Computed properties of ZnGeSb2 (I-42d)

This crystal was built from ZnSnAs2 (I-42d) by replacing As by Sb, then replacing Sn by Ge.

How was it computed?
VASP relaxed the cell in PBE, with PBE PAW potentials (Zn, Ge_d, Sb), a 500 eV cutoff, Gaussian smearing of 0.02 eV. A copy was also relaxed with the machine-learned potential PET-OMAD-S.

Computing times, on virtual CPUs of a shared server
Method | k-points | One run
PBE (VASP) | 6×6×6 | 3.2 min on 1 CPU
PET-OMAD-S | n/a | under 1 s on 1 CPU
One run is the wall time to compute the 8-atom cell from scratch, at fixed geometry with those k-points, plus any analysis of its bands, orbitals and charges, which differs between methods.

Where are the atoms?
The crystal is tetragonal (I-42d). Its primitive cell in POSCAR format:
ZnGeSb2
1.0
-3.0991 3.0991 6.1606
3.0991 -3.0991 6.1606
3.0991 3.0991 -6.1606
Zn Sb Ge
2 4 2
Direct
0 0 0
0.75 0.25 0.5
0.375 0.3704 0.4954
0.875 0.8796 0.5046
0.6296 0.125 0.0046
0.1204 0.625 0.9954
0.5 0.5 0
0.25 0.75 0.5

Zn has 4 Sb at 2.66 Å; Ge has 4 Sb at 2.69 Å.

What is known of its stability?
At 0 K, PET-OMAD-S finds no imaginary vibration in a supercell of 64 atoms.

What does the calculation predict?
Property | PBE | PET-OMAD-S
Formation energy (eV/atom) | −0.016 | 0.023
Volume per atom (Å³) | 29.58 | 28.10
Bulk modulus (GPa) | n/a | 49

It has no band gap in PBE.